Crystal record: Ti3GeO (Pm-3m)

This crystal was built from Ti3SnO (Pm-3m) by replacing Sn by Ge.

The geometry is from PBEsol (our DFT code, 420 eV cutoff) under symmetry constraints. Single-point runs followed with the hybrid HSE06 (our DFT code). Values from the machine-learned potential SevenNet-0 and r2SCAN (VASP) follow a separate relaxation.

Computing times, on virtual CPUs of a shared AMD EPYC server
Method | k-points | One run
PBEsol (our DFT code) | 9×9×9 | 16 s on 1 CPU
r2SCAN (VASP) | 9×9×9 | not given
MS-B86bl (VASP) | 9×9×9 | not given
HSE06 (our DFT code) | 7×7×7 | 32 s on 4 CPUs
RPA@PBEsol (VASP) | n/a | not given
SevenNet-0 | n/a | under 1 s on 1 CPU
PBEsol+DMFT (w2dynamics) | 16×16×16 | not given
One run is the wall time to compute the 5-atom cell from scratch, at fixed geometry with those k-points, plus any analysis of its bands, orbitals and charges, which differs between methods. The RPA's time for a cell covers about twenty starts of its program, on the primitive cell and several k-meshes, which count as one run. DMFT's k-points and times are for primitive cells, which can have fewer atoms, and one run covers its bands and all the iterations of its loop.

A machine-learned potential finds that this structure, once disturbed, distorts and gains at least 104 meV per atom. HSE06 tends to make a metal's bands too wide and its moments too large, so a GGA is often nearer to measurement. The density of states is a broadened average over interpolated bands, and can be 20% or more from the value at the Fermi level itself. The spins were started parallel, and another order may lie lower.

data_Ti3GeO
_symmetry_space_group_name_H-M 'Pm-3m'
_symmetry_Int_Tables_number 221
_cell_length_a 4.051
_cell_length_b 4.051
_cell_length_c 4.051
_cell_angle_alpha 90
_cell_angle_beta 90
_cell_angle_gamma 90
loop_
_atom_site_label
_atom_site_fract_x
_atom_site_fract_y
_atom_site_fract_z
O1 0.5 0.5 0.5
Ti1 0 0.5 0.5
Ge1 0 0 0

Property | Method and value
Formation energy (eV/atom) | PBEsol gives −1.325, SevenNet-0 gives −1.444
Spin moment per atom (μB) | PBEsol gives 0.18, HSE06 gives 0.80, r2SCAN gives 0.61
Volume per atom (Å³) | PBEsol gives 13.29, SevenNet-0 gives 13.29
Bulk modulus (GPa) | SevenNet-0 gives 147
Density of states at E_F (states/eV per atom) | PBEsol gives 1.48, HSE06 gives 0.46, r2SCAN gives 0.70
Highest phonon at Γ (cm⁻¹) | PBEsol gives 620, SevenNet-0 gives 436

It has no band gap in PBEsol, and the states at the Fermi level are mainly Ti d. It has none in HSE06 either. With 12×12×12 k-points in place of 9×9×9, PBEsol gives a spin moment per atom of 0.21 μB. Dynamical mean-field theory (PBEsol+DMFT in w2dynamics; U = 4.6 eV and J = 0.57 eV on Ti d; a static U of 8 eV on O p) describes the paramagnet at 600 K. Such results depend on U and J, and some true Mott insulators stay metals. The paramagnet is a Fermi liquid. It has a mass enhancement of 1.5 and no large unscreened d moment.

At 0 K, PBEsol finds almost no stiffness against one strain. The RPA's numerical error is about 5 meV per atom in a crystal with a clear gap and 15 in one without (40 in a magnetic metal), or at times three times that, so it doesn't resolve smaller differences. In RPA@PBEsol (VASP), at the PBEsol geometry and so with some strain energy, this crystal's formation energy from the elements is −1.240 eV/atom.